Trigonal Hf2Zr2CuZnGa2 from first principles

Hf2Zr2CuZnGa2 was modelled from Sc4CuZnGa2 (R-3m) by replacing Sc by Zr, then making a 4 + 4 superlattice of Zr and Hf (0001) planes ({111} on the underlying cubic axes).

How was it computed?
r2SCAN: meta-GGA DFT (VASP), gave the structure
PBEsol: plane-wave DFT (Quantum ESPRESSO), relaxed for itself
SevenNet-0: machine-learned potential, relaxed for itself

Computing times, on virtual CPUs of a shared Intel Xeon server
Method | k-points | One run
r2SCAN (VASP) | 8×8×8 | not given
PBEsol (Quantum ESPRESSO) | 8×8×8 | 35 min on 16 CPUs
MS-PBEl (VASP) | 8×8×8 | not given
SevenNet-0 | n/a | under 1 s on 1 CPU
One run is the wall time to compute the 16-atom cell from scratch, at fixed geometry with those k-points, plus any analysis of its bands, orbitals and charges, which differs between methods.

The density of states is a broadened average over interpolated bands, and can be 20% or more from the value at the Fermi level itself.

Where are the atoms?
The crystal is trigonal (R3m). Its primitive cell in POSCAR format:
Hf2Zr2CuZnGa2
1.0
4.6587 0 0
2.3293 4.0345 0
0 -2.6897 15.2372
Hf Zr Cu Zn Ga
4 4 2 2 4
Direct
0.937 0.1261 0.1891
0.5623 0.8753 0.313
0.8133 0.3734 0.5601
0.1873 0.6254 0.4381
0.4385 0.1229 0.6844
0.0622 0.8755 0.8133
0.3121 0.3757 0.0636
0.6873 0.6254 0.9381
0.9983 0.0034 0.0051
0.5016 0.9968 0.4952
0.2494 0.5013 0.2519
0.7506 0.4988 0.7482
0.8744 0.2513 0.3769
0.3744 0.2512 0.8768
0.6249 0.7501 0.1252
0.1264 0.7472 0.6209

What does the calculation predict?
Property | r2SCAN | PBEsol | SevenNet-0
Formation energy (eV/atom) | −0.347 | −0.340 | −0.373
Volume per atom (Å³) | 17.90 | 17.50 | 18.14
Bulk modulus (GPa) | n/a | n/a | 115
Density of states within 0.4 eV of E_F (states/eV per atom) | 0.60 | 0.67 | n/a

It has no band gap in r2SCAN, and the states at the Fermi level are mainly Zr d and Hf d.

What is known of its stability?
At 0 K, SevenNet-0 finds no imaginary vibration in a supercell of 64 atoms.